Relaxed structures: Sc3AlN4

In Sc3AlN4, every Al atom was replaced by B, Ga or In. Each began in the structure of Sc3AlN4, and the atoms and the lattice relaxed within its symmetry.

Sc3BN4 (C2/m), unstable to distortion according to a learned potential, relaxed in PBEsol (Quantum ESPRESSO):
{"group": "C2/m", "cell": {"a": 10.078, "b": 2.926, "c": 5.47, "beta": 94.55}, "sites": [["B", "2b", 0, 0.5, 0], ["N", "4i", 0.102, 0, 0.902], ["N", "4i", 0.1344, 0.5, 0.3938], ["Sc", "2c", 0, 0, 0.5], ["Sc", "4i", 0.245, 0.5, 0.7519]]}

Sc3GaN4 (C2/m), relaxed in PBEsol (Quantum ESPRESSO):
{"group": "C2/m", "cell": {"a": 10.29, "b": 3.121, "c": 5.427, "beta": 99.02}, "sites": [["Ga", "2b", 0, 0.5, 0], ["N", "4i", 0.1213, 0, 0.8802], ["N", "4i", 0.1265, 0.5, 0.3783], ["Sc", "2c", 0, 0, 0.5], ["Sc", "4i", 0.2498, 0.5, 0.7516]]}

Sc3InN4 (C2/m), relaxed in PBEsol (Quantum ESPRESSO):
{"group": "C2/m", "cell": {"a": 10.547, "b": 3.201, "c": 5.524, "beta": 99.72}, "sites": [["In", "2b", 0, 0.5, 0], ["N", "4i", 0.1268, 0.5, 0.3861], ["N", "4i", 0.131, 0, 0.8694], ["Sc", "2c", 0, 0, 0.5], ["Sc", "4i", 0.2497, 0.5, 0.749]]}
